Relaxed structures from a DFT study of interstitial P in LiTaO3 (R3c)

They can include metastable forms and reference structures, such as a clean host or a free molecule. Learned potentials proposed many of the starting structures, and made any amorphous part.

A periodic cell (Li16O48PTa16, charge -1), relaxed in r2SCAN:
81
Lattice="5.1374 -8.8982 0 -5.1374 -8.8982 0 -5.1374 -2.9661 -9.201" pbc="T T T"
Li -7.653 -7.425 -9.151
Li -5.094 -11.783 -9.116
Li -2.55 -7.44 -9.12
Ta -5.091 -14.7 -8.514
Ta -7.671 -10.411 -8.469
Ta -5.091 -5.904 -8.473
Ta -2.545 -10.4 -8.427
O -4.368 -20.094 -8.056
O -3.997 -15.925 -7.525
O -6.68 -15.088 -7.455
O -1.603 -14.925 -7.48
O -4.469 -13.211 -7.494
O -6.701 -11.715 -7.46
O -4.225 -10.574 -7.487
O -2.016 -8.821 -7.51
O -6.9 -8.707 -7.533
O -4.125 -7.288 -7.491
O -1.648 -11.686 -7.351
O -4.407 -4.622 -7.282
Li -5.507 -16.93 -7.121
P -4.196 -18.694 -6.901
Li -5.086 -8.912 -6.94
Li -2.569 -13.312 -6.767
Li -2.493 -4.467 -6.765
Ta -2.424 -16.254 -6.239
Ta 0.067 -11.898 -6.229
Ta -5.126 -11.835 -6.127
Ta -2.657 -7.41 -6.132
O -3.514 -17.606 -5.256
O -0.924 -7.66 -5.25
O -3.182 -14.772 -5.178
O -6.11 -13.201 -5.182
O -5.802 -10.308 -5.173
O -3.559 -8.778 -5.17
O -1.013 -13.18 -5.13
O -3.508 -12.046 -5.148
O -5.997 -7.554 -5.145
O -3.198 -5.919 -5.12
O -3.456 -3.273 -5.146
O -0.65 -10.502 -4.886
Li -2.601 -1.521 -4.641
Li 0.018 -14.749 -4.501
Li -2.539 -10.427 -4.534
Li 0.048 -5.976 -4.549
Ta -2.531 -13.377 -3.874
Ta -0.032 -8.935 -3.914
Ta -5.124 -8.873 -3.844
Ta -2.521 -4.435 -3.82
O -1.529 -14.655 -2.856
O -4.192 -13.532 -2.881
O 0.952 -13.538 -2.861
O -1.913 -11.822 -2.862
O -4.136 -10.208 -2.857
O 1.106 -10.159 -2.9
O -1.633 -9.071 -2.914
O 0.652 -7.355 -2.919
O -1.553 -5.791 -2.871
O -1.864 -2.908 -2.868
O -1.595 -17.946 -2.835
O -4.47 -7.379 -2.839
Li 0.046 -11.803 -2.514
Li -2.537 -7.419 -2.207
Li 2.561 -7.366 -2.221
Li 0.041 -2.991 -2.23
Ta -2.516 -10.388 -1.6
Ta 2.604 -10.352 -1.564
Ta 0.049 -5.937 -1.575
Ta 0.028 -14.789 -1.52
O -3.051 -8.787 -0.758
O -1.011 -16.12 -0.588
O 1.606 -11.683 -0.625
O -0.855 -10.513 -0.613
O 1.95 -8.853 -0.563
O -3.454 -6.117 -0.594
O 1.683 -6.148 -0.601
O -0.591 -4.366 -0.614
O -0.861 -1.641 -0.572
O -0.615 -13.297 -0.516
O -3.505 -11.659 -0.538
Li -5.041 -8.83 -0.493
O -0.92 -7.202 -0.529

A periodic cell (Li38O114PTa38, charge +3), relaxed in r2SCAN:
191
Lattice="7.706 10.3812 4.6005 12.8434 -1.483 -4.6005 -5.1374 11.8642 -4.6005" pbc="T T T"
Li 7.758 10.356 -9.15
O 8.344 8.95 -7.53
O 6.127 10.541 -7.526
O 8.632 11.641 -7.536
Li 5.188 8.846 -6.878
Li 7.741 13.342 -6.873
Li 10.241 8.938 -6.837
Ta 7.69 10.38 -6.179
Ta 2.858 10.591 -6.246
Ta 10.292 14.824 -6.187
Ta 10.246 5.908 -6.143
O 1.438 9.216 -5.38
O -0.782 10.178 -5.418
O 4.504 7.498 -5.251
O 9.681 16.382 -5.257
O 12.214 3.017 -5.227
O 9.274 4.59 -5.206
O 6.799 5.723 -5.224
O 11.924 5.727 -5.229
O 9.623 7.455 -5.208
O 6.713 9.051 -5.207
O 11.84 9.059 -5.216
O 4.326 10.241 -5.19
O 9.357 10.176 -5.235
O 1.992 11.925 -5.189
O 7.062 11.914 -5.236
O 12.199 11.906 -5.217
O 4.161 13.514 -5.209
O 9.264 13.518 -5.218
O 6.788 14.639 -5.214
O 11.931 14.615 -5.219
O 11.849 17.989 -5.215
Li 10.271 2.972 -4.575
Li 2.63 7.387 -4.568
Li 7.722 7.404 -4.569
Li 12.846 7.418 -4.634
Li 10.274 11.877 -4.614
Li 7.752 16.286 -4.628
Li 12.865 16.306 -4.569
Li 0.057 11.924 -4.518
Li 5.204 11.915 -4.491
Ta 10.397 0.023 -3.974
Ta 12.845 4.438 -3.883
Ta 7.693 4.456 -3.864
Ta 10.247 8.918 -3.892
Ta -2.557 13.334 -3.875
Ta 2.573 13.373 -3.868
Ta 7.687 13.377 -3.901
Ta 12.837 13.351 -3.864
Ta 10.334 17.794 -3.905
Ta 15.431 17.789 -3.876
Ta 5.165 8.873 -3.845
Ta -0.046 8.835 -3.724
O 8.657 -0.094 -2.952
O 5.766 1.58 -2.952
O 3.46 8.686 -2.975
O 8.684 17.405 -2.992
O 10.946 1.543 -2.942
O 3.564 3.14 -2.919
O 8.719 3.128 -2.924
O 13.853 3.13 -2.924
O 6.053 4.254 -2.917
O 11.207 4.255 -2.917
O 3.215 5.993 -2.924
O 8.342 5.988 -2.931
O 13.509 5.987 -2.93
O 6.122 7.537 -2.914
O 0.993 7.557 -2.892
O 11.257 7.58 -2.921
O 8.607 8.695 -2.934
O 13.76 8.705 -2.932
O -1.688 8.76 -2.884
O 0.648 10.417 -2.936
O 5.779 10.404 -2.886
O 10.912 10.425 -2.907
O 16.038 10.429 -2.918
O -1.546 12.005 -2.94
O 3.571 12.025 -2.906
O 8.684 11.999 -2.933
O 13.84 12.025 -2.902
O 0.926 13.136 -2.925
O 6.041 13.122 -2.941
O 11.174 13.142 -2.931
O 16.334 13.141 -2.905
O 8.323 14.829 -2.868
O -1.919 14.863 -2.92
O 3.232 14.89 -2.911
O 13.489 14.875 -2.911
O 0.99 16.45 -2.91
O 6.131 16.549 -2.897
O 11.317 16.485 -2.927
O 16.425 16.47 -2.914
O 3.418 17.58 -2.933
O 13.783 17.587 -2.925
O 10.865 19.382 -2.885
Li 12.838 10.395 -2.378
Li 7.664 1.585 -2.29
Li 10.251 5.936 -2.288
Li 15.436 5.892 -2.295
Li 2.56 10.375 -2.277
Li 7.673 10.354 -2.309
Li -0.004 14.816 -2.252
Li 15.403 14.823 -2.267
Li 10.275 14.859 -2.277
Li -0.011 5.919 -2.236
Li 5.137 5.907 -2.244
Li 5.153 14.848 -2.246
P 7.955 19.873 -1.882
Ta 12.831 7.426 -1.687
Ta 10.276 2.946 -1.605
Ta 0.05 3.005 -1.617
Ta 5.126 2.969 -1.574
Ta 7.691 7.414 -1.58
Ta 18.011 7.437 -1.597
Ta -0.001 11.868 -1.564
Ta 5.093 11.885 -1.594
Ta 10.178 11.888 -1.641
Ta 15.413 11.873 -1.572
Ta 2.558 16.294 -1.556
Ta 7.702 16.329 -1.566
Ta 12.865 16.325 -1.581
Ta 2.615 7.406 -1.548
O 9.344 7.192 -0.672
O 1.958 0.027 -0.639
O 4.141 1.637 -0.627
O 1.663 2.749 -0.632
O 6.789 2.748 -0.627
O 4.493 4.511 -0.629
O 9.6 4.485 -0.646
O 1.581 6.1 -0.62
O 6.703 6.089 -0.611
O 11.839 6.122 -0.611
O 4.242 7.227 -0.614
O 1.934 8.947 -0.633
O 12.251 8.928 -0.574
O 7.06 8.962 -0.635
O 17.346 8.957 -0.616
O 4.143 10.537 -0.608
O 9.277 10.54 -0.61
O 14.417 10.536 -0.575
O 19.59 10.532 -0.636
O 1.651 11.652 -0.631
O 6.786 11.696 -0.633
O 11.904 11.717 -0.648
O 17.08 11.655 -0.642
O 4.49 13.398 -0.605
O 9.621 13.408 -0.628
O 14.769 13.396 -0.613
O 1.561 14.975 -0.604
O 6.685 15.003 -0.627
O 11.838 15.012 -0.618
O 4.211 16.109 -0.613
O 9.356 16.132 -0.615
O 1.934 17.85 -0.623
O 4.178 19.437 -0.612
O 1.664 20.553 -0.633
O 14.391 7.209 -0.522
O 7.092 17.85 -0.539
Li 15.432 8.883 -0.161
Li 10.292 8.848 -0.082
Li 7.662 4.43 0.026
Li 2.578 4.451 0.043
Li 5.152 8.888 0.038
Li 7.694 13.402 0.01
Li 12.855 13.428 0.034
Li 5.122 17.774 0.015
Li 2.561 13.341 0.052
Ta 12.745 10.54 0.591
Ta 5.151 5.91 0.733
Ta 10.16 5.877 0.682
Ta 2.591 10.378 0.708
Ta 7.649 10.462 0.651
Ta 5.138 14.844 0.736
Ta 10.293 14.846 0.706
Li 12.679 6.86 0.892
O 10.752 7.495 1.561
O 11.182 10.165 1.641
O 3.493 5.712 1.665
O 5.766 7.468 1.682
O 3.553 9.061 1.705
O 8.594 9.065 1.698
O 6.033 10.199 1.659
O 8.359 11.918 1.667
O 6.149 13.518 1.68
O 8.627 14.639 1.671
O 5.783 16.387 1.679
O 13.791 9.242 1.925
Li 7.615 7.356 2.337
Li 5.114 11.897 2.274
Li 10.282 11.877 2.35
Ta 10.085 8.907 2.869

A periodic cell (Li16O48PTa16, charge +3), relaxed in r2SCAN:
81
Lattice="5.1374 -8.8982 0 -5.1374 -8.8982 0 -5.1374 -2.9661 -9.201" pbc="T T T"
Li -7.669 -7.394 -9.163
Li -7.708 -16.207 -9.147
Ta -2.476 -10.239 -8.846
Ta -5.123 -14.899 -8.51
Ta -7.742 -10.326 -8.539
Ta -5.163 -5.97 -8.497
O -4.223 -19.522 -7.558
O -6.792 -15.067 -7.558
O -4.572 -13.308 -7.571
O -4.138 -16.193 -7.504
O -1.661 -15.072 -7.545
O -6.784 -11.77 -7.549
O -7.034 -8.885 -7.513
O -1.954 -8.9 -7.526
O -4.13 -7.234 -7.517
O -4.556 -4.369 -7.55
O -1.776 -11.62 -7.254
O -3.989 -10.636 -7.28
Li -2.679 -13.519 -6.959
Li -2.681 -4.581 -7.031
Li -0.018 -8.944 -6.852
Li -5.123 -8.852 -6.829
Ta -5.419 -12.004 -6.259
Ta -2.566 -16.347 -6.196
P -2.794 -10.927 -6.193
Ta -2.529 -7.399 -6.196
Ta 0.151 -11.905 -6.127
O -3.492 -12.217 -5.463
O -3.502 -17.625 -5.152
O -3.154 -14.792 -5.225
O -6.097 -13.318 -5.157
O -0.933 -13.159 -5.166
O -5.726 -10.415 -5.228
O -0.413 -10.348 -5.182
O -3.624 -8.583 -5.172
O -0.91 -7.665 -5.22
O -6.073 -7.648 -5.205
O -3.188 -5.842 -5.243
O -3.352 -3.174 -5.217
Li -5.107 -5.992 -4.71
Li -5.048 -14.91 -4.596
Li -2.528 -1.472 -4.507
Li -2.521 -9.95 -4.214
Ta -2.523 -13.39 -3.863
Ta -5.145 -8.913 -3.89
Ta 0.056 -8.911 -3.867
Ta -2.556 -4.48 -3.866
O -4.205 -13.547 -2.961
O -1.952 -11.79 -2.985
O -1.646 -18.045 -2.926
O -1.566 -14.687 -2.887
O 0.92 -13.525 -2.911
O -4.075 -10.193 -2.947
O 1.035 -10.212 -2.857
O -1.58 -9.09 -2.881
O -4.51 -7.364 -2.913
O 0.675 -7.332 -2.929
O -1.598 -5.826 -2.88
O -1.909 -2.951 -2.897
Li -2.554 -16.349 -2.823
Li -5.094 -11.853 -2.305
Li -0.025 -11.804 -2.309
Li -2.59 -7.496 -2.315
Ta 0.076 -14.789 -1.655
Ta -2.554 -10.414 -1.568
Ta 2.598 -10.424 -1.573
Ta -0.065 -5.931 -1.643
O -0.899 -10.661 -0.662
O -3.152 -8.83 -0.654
O -0.631 -4.392 -0.651
O -0.871 -16.225 -0.601
O -0.656 -13.353 -0.624
O -3.575 -11.689 -0.609
O 1.593 -11.729 -0.594
O 1.943 -8.854 -0.562
O -0.914 -7.251 -0.555
O -3.446 -6.117 -0.636
O 1.673 -6.044 -0.642
O -0.904 -1.67 -0.606
Li 0.007 -8.997 -0.167
Li -4.985 -8.983 0.001

A periodic cell (Li16O48PTa16, charge +5), relaxed in HSE06:
81
Lattice="5.1374 -8.8982 0 -5.1374 -8.8982 0 -5.1374 -2.9661 -9.201" pbc="T T T"
Li -7.677 -16.284 -9.197
Li -2.612 -16.306 -9.2
Ta -7.631 -10.328 -8.539
Ta -2.655 -10.343 -8.537
Ta -5.132 -6.029 -8.543
Ta -5.14 -14.831 -8.348
O -4.237 -19.379 -7.536
O -1.56 -15.041 -7.481
O -1.649 -11.775 -7.536
O -6.744 -11.628 -7.48
O -4.239 -10.604 -7.517
O -1.971 -8.92 -7.489
O -7.057 -8.824 -7.517
O -4.111 -7.271 -7.518
O -4.391 -4.44 -7.536
O -4.103 -16.11 -7.414
O -6.765 -15.086 -7.417
O -4.543 -13.294 -7.416
Li -5.18 -17.675 -7.044
Li -7.584 -13.374 -7.032
Li -2.649 -13.444 -7.042
Li -5.137 -8.899 -6.839
Ta 0.001 -11.866 -6.667
Ta -2.509 -16.379 -6.174
Ta -5.119 -11.783 -6.172
Ta -2.654 -7.44 -6.172
O -3.084 -14.722 -5.226
O -6.257 -13.111 -5.226
O -5.773 -10.305 -5.188
O -3.595 -8.746 -5.185
O -0.934 -7.763 -5.225
O -6.041 -7.635 -5.183
O -3.544 -17.619 -5.143
O -3.53 -12.058 -5.133
O -3.209 -5.914 -5.149
O -0.781 -12.994 -5.025
O 1.366 -11.971 -5.025
O -0.594 -10.626 -5.02
Li -5.136 -14.83 -4.844
Li -7.665 -10.36 -4.613
Li -2.612 -10.36 -4.613
Li -5.135 -5.975 -4.618
P -0.004 -11.862 -3.985
Ta -2.625 -13.412 -3.912
Ta -0.028 -8.82 -3.912
Ta -2.49 -4.466 -3.91
Ta -5.141 -8.895 -3.848
O 0.725 -13.133 -3.062
O -1.463 -11.86 -3.058
O 0.735 -10.601 -3.058
O -1.656 -18.07 -2.894
O -1.586 -14.635 -2.879
O -4.191 -13.539 -2.885
O -4.071 -10.19 -2.89
O -1.608 -9.11 -2.884
O 0.644 -7.398 -2.889
O -4.545 -7.317 -2.9
O -1.597 -5.756 -2.886
O -1.947 -2.943 -2.894
Li -5.092 -11.824 -2.343
Li 2.576 -7.475 -2.327
Li -2.625 -7.392 -2.331
Li 0.002 -11.863 -1.679
Ta -0.001 -5.933 -1.602
Ta -0.079 -14.832 -1.542
Ta 2.602 -10.451 -1.542
Ta -2.529 -10.318 -1.543
O -3.551 -11.697 -0.669
O 1.92 -8.872 -0.675
O -3.509 -6.128 -0.664
O -1.014 -16.136 -0.6
Li -5.136 -8.902 -0.619
O -3.186 -8.855 -0.597
O -0.995 -7.241 -0.609
O 1.624 -6.14 -0.606
O -0.639 -4.42 -0.61
O -0.939 -1.71 -0.596
O -0.604 -13.304 -0.526
O 1.554 -11.673 -0.525
O -0.945 -10.616 -0.522
Li 0.013 -8.936 -0.002

A periodic cell (Li16O48PTa16, charge +4, net moment 1 μB), relaxed in HSE06:
81
Lattice="5.1374 -8.8982 0 -5.1374 -8.8982 0 -5.1374 -2.9661 -9.201" pbc="T T T"
Li -5.098 -20.709 -9.115
Li -5.207 -11.863 -9.113
Li -7.674 -7.481 -9.112
Ta -7.709 -10.387 -8.625
Ta -5.172 -14.875 -8.407
Ta -2.586 -10.337 -8.408
Ta -5.091 -5.945 -8.405
O -4.133 -19.537 -7.462
O -1.62 -15.07 -7.467
O -6.822 -15.016 -7.455
O -4.537 -13.308 -7.47
O -1.556 -11.666 -7.465
O -6.703 -11.608 -7.46
O -7.148 -8.898 -7.46
O -1.887 -8.834 -7.454
O -4.14 -7.299 -7.452
O -4.165 -16.14 -7.419
O -4.188 -10.572 -7.422
O -4.492 -4.432 -7.428
Li -5.076 -17.857 -6.971
Li -7.69 -13.27 -6.979
Li -5.217 -8.927 -6.978
Li -2.571 -13.351 -6.794
Ta -2.533 -16.29 -6.154
Ta -5.13 -11.913 -6.159
Ta -0.042 -11.853 -6.157
Ta -2.568 -7.42 -6.249
Li -7.704 -10.378 -6.12
O -3.186 -14.791 -5.173
O -6.189 -13.161 -5.176
O -1.008 -13.16 -5.168
O -3.515 -12.089 -5.168
O -0.592 -10.302 -5.185
O -3.502 -8.77 -5.167
O -6.054 -7.674 -5.178
O -0.936 -7.551 -5.163
O -3.27 -5.932 -5.169
O -3.5 -17.686 -5.121
O -5.858 -10.367 -5.125
O -3.487 -3.096 -5.122
Li -2.499 -10.465 -4.552
Li -0.1 -14.848 -4.545
Li -5.099 -14.737 -4.546
Ta -2.571 -13.352 -3.855
Ta -4.963 -8.899 -3.944
Ta -0.092 -8.751 -3.94
Ta -2.653 -4.606 -3.944
P 2.569 -10.381 -3.848
O -1.753 -18.159 -2.991
O 1.19 -10.236 -2.987
O -2.008 -2.75 -2.988
O -1.567 -14.656 -2.875
O -4.207 -13.562 -2.879
O 0.923 -13.568 -2.874
O -1.937 -11.819 -2.884
O -4.127 -10.214 -2.871
O -1.579 -9.138 -2.869
O -4.557 -7.411 -2.871
O 0.636 -7.361 -2.878
O -1.573 -5.703 -2.871
Li -5.084 -11.865 -2.278
Li -0.026 -11.917 -2.282
Li -2.57 -7.42 -2.289
Li 2.54 -7.37 -2.278
Ta -0.053 -14.839 -1.548
Ta -2.538 -10.434 -1.547
Ta 0.022 -5.886 -1.547
Ta 2.568 -10.384 -1.219
O -1.046 -16.157 -0.586
O -0.632 -13.31 -0.552
O -0.902 -10.624 -0.582
O -3.198 -8.869 -0.621
O -0.995 -7.233 -0.615
O -3.516 -6.142 -0.612
O -0.624 -4.362 -0.59
O 1.602 -11.76 -0.497
O -3.565 -11.692 -0.545
O 1.86 -8.856 -0.504
O 1.628 -6.143 -0.545
O -0.893 -1.633 -0.502
Li -2.568 -13.35 -0.103

A periodic cell (Li16O48PTa16, charge +3), relaxed in HSE06:
81
Lattice="5.1374 -8.8982 0 -5.1374 -8.8982 0 -5.1374 -2.9661 -9.201" pbc="T T T"
Li -5.178 -11.852 -9.108
Li 0.035 -11.842 -9.111
Li -7.698 -7.465 -9.107
Ta -7.711 -10.388 -8.59
Ta -5.187 -14.855 -8.418
Ta -2.562 -10.337 -8.42
Ta -5.102 -5.966 -8.417
O -4.155 -16.114 -7.472
O -1.632 -15.053 -7.49
O -6.831 -14.997 -7.452
O -4.521 -13.302 -7.494
O -1.559 -11.683 -7.489
O -4.172 -10.594 -7.478
O -1.865 -8.836 -7.455
O -4.152 -7.318 -7.45
O -4.516 -4.435 -7.482
O -4.134 -19.533 -7.44
O -6.706 -11.61 -7.438
O -7.144 -8.897 -7.441
Li -5.035 -17.827 -6.926
Li -7.734 -13.249 -6.932
Li -5.211 -8.976 -6.945
Li -2.569 -13.348 -6.792
Ta -2.556 -16.266 -6.156
Ta -5.101 -11.905 -6.159
Ta -0.048 -11.883 -6.157
Ta -2.569 -7.423 -6.245
Li -7.687 -10.355 -6.056
O -3.671 -17.519 -5.235
O -3.204 -14.755 -5.186
O -1.032 -13.191 -5.182
O -3.479 -12.089 -5.178
O -5.63 -10.299 -5.243
O -3.547 -3.327 -5.227
O -6.166 -13.131 -5.143
O -0.578 -10.339 -5.149
O -3.466 -8.747 -5.136
O -6.095 -7.666 -5.142
O -0.97 -7.535 -5.137
O -3.269 -5.974 -5.143
Li -0.102 -14.852 -4.533
Li -5.104 -14.734 -4.534
Li -2.494 -10.463 -4.538
Ta -2.573 -13.351 -3.852
P 2.567 -10.389 -3.853
Ta -4.962 -8.896 -3.943
Ta -0.096 -8.749 -3.94
Ta -2.653 -4.616 -3.943
O -1.712 -18.183 -2.956
O 1.187 -10.194 -2.951
O -1.566 -14.66 -2.875
O -4.212 -13.56 -2.878
O 0.925 -13.563 -2.862
O -1.934 -11.817 -2.883
O -4.135 -10.215 -2.86
O -1.604 -9.132 -2.871
O -4.536 -7.389 -2.875
O 0.642 -7.368 -2.866
O -1.565 -5.732 -2.87
O -2.046 -2.779 -2.949
Li -0.018 -11.896 -2.27
Li -2.569 -7.421 -2.288
Li 2.554 -7.387 -2.265
Li 0.028 -2.97 -2.266
Ta -0.041 -14.836 -1.549
Ta -2.55 -10.426 -1.548
Ta 0.02 -5.901 -1.548
Ta 2.569 -10.386 -1.23
O -1.03 -16.166 -0.599
O -0.643 -13.305 -0.563
O -3.563 -11.705 -0.555
O -0.906 -10.607 -0.592
O -3.198 -8.87 -0.602
O -0.994 -7.233 -0.594
O -3.517 -6.141 -0.592
O 1.64 -6.137 -0.557
O -0.637 -4.375 -0.598
O 1.58 -11.751 -0.516
O 1.878 -8.842 -0.523
O -0.887 -1.657 -0.522
Li -2.568 -13.352 -0.095

A periodic cell (Li16O48PTa16, charge +2, net moment 1 μB), relaxed in HSE06:
81
Lattice="5.1374 -8.8982 0 -5.1374 -8.8982 0 -5.1374 -2.9661 -9.201" pbc="T T T"
Li -2.59 -16.344 -9.18
Li -5.132 -3.011 -9.187
Ta -5.099 -14.805 -8.506
Ta -7.681 -10.358 -8.505
Ta -2.561 -10.425 -8.454
Ta -5.155 -5.926 -8.476
O -6.751 -15.068 -7.58
O -4.211 -19.429 -7.509
O -4.129 -16.109 -7.488
O -4.491 -13.272 -7.53
O -6.712 -11.665 -7.483
O -1.557 -11.674 -7.456
O -4.202 -10.555 -7.482
O -1.871 -8.868 -7.532
O -7.122 -8.815 -7.549
O -4.521 -4.356 -7.513
O -1.583 -14.995 -7.385
O -4.13 -7.193 -7.445
Li -7.709 -13.4 -6.997
Li -5.191 -8.919 -6.971
Li -5.076 -17.779 -6.829
Li -2.586 -13.325 -6.845
Ta -2.621 -16.299 -6.158
Ta -5.107 -11.807 -6.216
Ta 0.155 -11.76 -6.229
Ta -2.389 -7.463 -6.233
Li -4.756 -6.846 -5.74
O -2.96 -5.868 -5.282
O -3.577 -17.6 -5.167
O -6.002 -13.208 -5.171
O -3.519 -12.056 -5.17
O -5.736 -10.37 -5.17
O -0.582 -10.29 -5.196
O -3.583 -8.582 -5.201
O -6.156 -7.816 -5.231
O -0.83 -7.633 -5.217
O -3.357 -3.076 -5.24
O -3.156 -14.744 -5.137
O -1.108 -12.867 -4.985
Li -2.524 -19.199 -4.561
P -0.02 -13.974 -4.586
Li -2.53 -10.357 -4.561
Li 0.064 -6.034 -4.562
Ta -2.335 -4.416 -3.981
Ta -2.781 -13.286 -3.752
Ta -5.141 -8.906 -3.847
Ta -0.002 -8.919 -3.835
O 0.757 -13.482 -3.248
O -1.641 -18.015 -2.886
O -4.135 -10.189 -2.879
O 1.003 -10.2 -2.858
O -1.65 -9.098 -2.899
O -4.551 -7.342 -2.902
O 0.598 -7.319 -2.896
O -1.934 -2.923 -2.886
O -1.661 -14.561 -2.811
O -4.368 -13.475 -2.824
O -2.01 -11.806 -2.825
O -1.633 -5.732 -2.837
Li -2.625 -7.395 -2.34
Li 2.518 -7.419 -2.326
Li -0.075 -11.81 -2.222
Li -0.041 -2.879 -2.176
Ta 2.567 -10.38 -1.566
Ta -0.059 -14.897 -1.545
Ta -2.582 -10.354 -1.541
Ta -0.017 -5.949 -1.509
O -0.561 -13.277 -0.663
O -3.515 -6.131 -0.657
O -1.004 -16.166 -0.587
O -3.582 -11.662 -0.563
O 1.591 -11.707 -0.607
O -0.924 -10.572 -0.604
O -3.228 -8.827 -0.582
O 1.949 -8.846 -0.58
O -0.997 -7.272 -0.569
O 1.622 -6.138 -0.574
O -0.932 -1.705 -0.599
O -0.651 -4.422 -0.52
Li -2.535 -13.316 -0.031
Li 0.009 -8.926 0

A periodic cell (Li16O48PTa16, charge +1), relaxed in HSE06:
81
Lattice="5.1374 -8.8982 0 -5.1374 -8.8982 0 -5.1374 -2.9661 -9.201" pbc="T T T"
Li -0.073 -11.846 -9.155
Li -2.647 -7.421 -9.175
Ta -5.21 -14.912 -8.633
Ta -5.106 -5.889 -8.476
Ta -7.717 -10.374 -8.449
Ta -2.561 -10.314 -8.389
P -3.541 -13.241 -8.147
O -4.219 -19.407 -7.454
O -4.157 -16.046 -7.49
O -6.826 -15.086 -7.485
O -1.53 -15.095 -7.451
O -5.019 -13.201 -7.45
O -1.468 -11.585 -7.479
O -1.909 -8.854 -7.452
O -7.097 -8.79 -7.52
O -4.119 -7.258 -7.523
O -4.505 -4.38 -7.473
O -4.175 -10.547 -7.353
O -6.83 -11.541 -7.314
Li -5.116 -17.734 -6.867
Li -7.629 -13.325 -6.949
Li -5.154 -8.824 -6.901
Li -2.022 -13.484 -6.571
Ta -2.549 -16.303 -6.193
Ta -2.609 -7.385 -6.197
Ta 0.06 -11.774 -6.138
Ta -5.197 -11.714 -6.061
Li -5.118 -14.765 -5.306
O -3.154 -14.699 -5.277
O -3.606 -17.557 -5.204
O -6.166 -13.151 -5.167
O -0.64 -10.289 -5.154
O -3.613 -8.698 -5.181
O -0.953 -7.574 -5.186
O -3.246 -5.87 -5.206
O -0.973 -13.076 -5.139
O -3.592 -12.032 -5.092
O -5.896 -10.252 -5.124
O -6.099 -7.592 -5.146
O -3.5 -3.128 -5.118
Li -2.65 -19.206 -4.668
Li -2.588 -10.366 -4.591
Li -0.044 -14.755 -4.522
Ta -0.031 -8.814 -3.9
Ta -2.578 -4.54 -3.914
Ta -2.597 -13.324 -3.847
Ta -5.165 -8.849 -3.839
O -1.822 -2.96 -2.957
O -1.575 -14.659 -2.938
O 0.913 -13.617 -2.938
O -1.962 -11.786 -2.913
O -4.154 -10.184 -2.885
O 1.022 -10.134 -2.905
O -4.501 -7.371 -2.857
O -1.653 -17.974 -2.814
O -4.176 -13.58 -2.825
O -1.614 -9.058 -2.833
O 0.645 -7.439 -2.761
O -1.601 -5.765 -2.843
Li 0.014 -11.87 -2.428
Li -2.548 -16.244 -2.333
Li -5.056 -11.902 -2.281
Li -2.59 -7.386 -2.199
Ta 2.609 -10.598 -1.76
Ta -0.031 -14.855 -1.577
Ta -2.61 -10.362 -1.592
Ta -0.032 -5.911 -1.567
O 1.527 -11.917 -0.953
Li -0.096 -8.872 -0.948
O -0.941 -10.604 -0.676
O -1.116 -16.175 -0.636
O -0.757 -13.351 -0.646
O -3.581 -11.685 -0.608
O -3.213 -8.857 -0.554
O -1.061 -7.223 -0.593
O -3.579 -6.131 -0.572
O -0.613 -4.397 -0.586
O -1.008 -1.724 -0.559
O 1.586 -6.241 -0.537
O 1.697 -9.217 -0.226
Li -2.564 -4.486 -0.018

A periodic cell (Li16O48PTa16, net moment 1 μB), relaxed in HSE06:
81
Lattice="5.1374 -8.8982 0 -5.1374 -8.8982 0 -5.1374 -2.9661 -9.201" pbc="T T T"
Li -2.602 -7.378 -9.199
Li -0.061 -11.826 -9.143
Ta -5.215 -14.947 -8.545
Ta -7.658 -10.401 -8.472
Ta -5.139 -5.913 -8.47
Ta -2.591 -10.285 -8.399
P -3.977 -12.952 -8.084
O -6.94 -15.133 -7.653
O -4.106 -16.177 -7.576
O -4.164 -19.479 -7.481
O -1.627 -15.048 -7.496
O -1.513 -11.601 -7.487
O -7.061 -8.851 -7.516
O -1.852 -8.826 -7.472
O -4.184 -7.24 -7.473
O -4.517 -4.395 -7.481
O -6.706 -11.678 -7.445
O -4.148 -10.317 -7.342
Li -7.675 -13.378 -6.957
Li -5.088 -17.796 -6.91
O -4.997 -13.766 -6.879
Li -5.19 -8.814 -6.811
Li -2.179 -13.389 -6.639
Ta -2.563 -16.308 -6.205
Ta -5.105 -11.807 -6.185
Ta 0.041 -11.802 -6.156
Ta -2.589 -7.397 -6.199
O -3.587 -17.598 -5.218
O -3.137 -14.772 -5.224
O -0.986 -13.129 -5.192
O -3.507 -12.068 -5.164
O -5.78 -10.258 -5.202
O -0.649 -10.285 -5.195
O -3.553 -8.66 -5.156
O -6.078 -7.612 -5.208
O -0.924 -7.536 -5.209
O -3.162 -5.823 -5.245
O -3.534 -3.111 -5.125
Li -5.124 -14.647 -5.029
O -6.183 -12.95 -4.99
Li -7.685 -10.359 -4.604
Li -2.594 -10.374 -4.606
Li 0.001 -14.792 -4.547
Ta -2.566 -13.341 -3.853
Ta -5.181 -8.895 -3.881
Ta -0.02 -8.828 -3.926
Ta -2.568 -4.473 -3.881
O -1.656 -17.99 -2.866
O -1.571 -14.667 -2.924
O -4.196 -13.568 -2.886
O 0.897 -13.585 -2.919
O -1.946 -11.806 -2.915
O -4.147 -10.204 -2.922
O 0.969 -10.108 -2.853
O -4.51 -7.367 -2.911
O -1.596 -5.747 -2.851
O -1.937 -2.902 -2.872
O -1.603 -9.073 -2.845
O 0.635 -7.408 -2.813
Li -2.544 -16.274 -2.262
Li -5.131 -11.875 -2.335
Li 0.009 -11.883 -2.325
Li -2.593 -7.392 -2.256
Ta 0.003 -14.873 -1.591
Ta 2.569 -10.492 -1.623
Ta -2.623 -10.381 -1.594
Ta -0.012 -5.9 -1.581
Li -0.086 -8.917 -1.08
O 1.522 -11.835 -0.803
O -1.07 -16.153 -0.635
O -0.697 -13.354 -0.643
O -3.628 -11.689 -0.628
O -0.991 -10.653 -0.648
O -3.208 -8.866 -0.582
O -1.015 -7.244 -0.623
O -3.527 -6.178 -0.594
O 1.625 -6.152 -0.581
O -0.64 -4.399 -0.594
O -0.984 -1.682 -0.557
O 1.797 -8.989 -0.401
Li 2.539 -13.381 -0.004
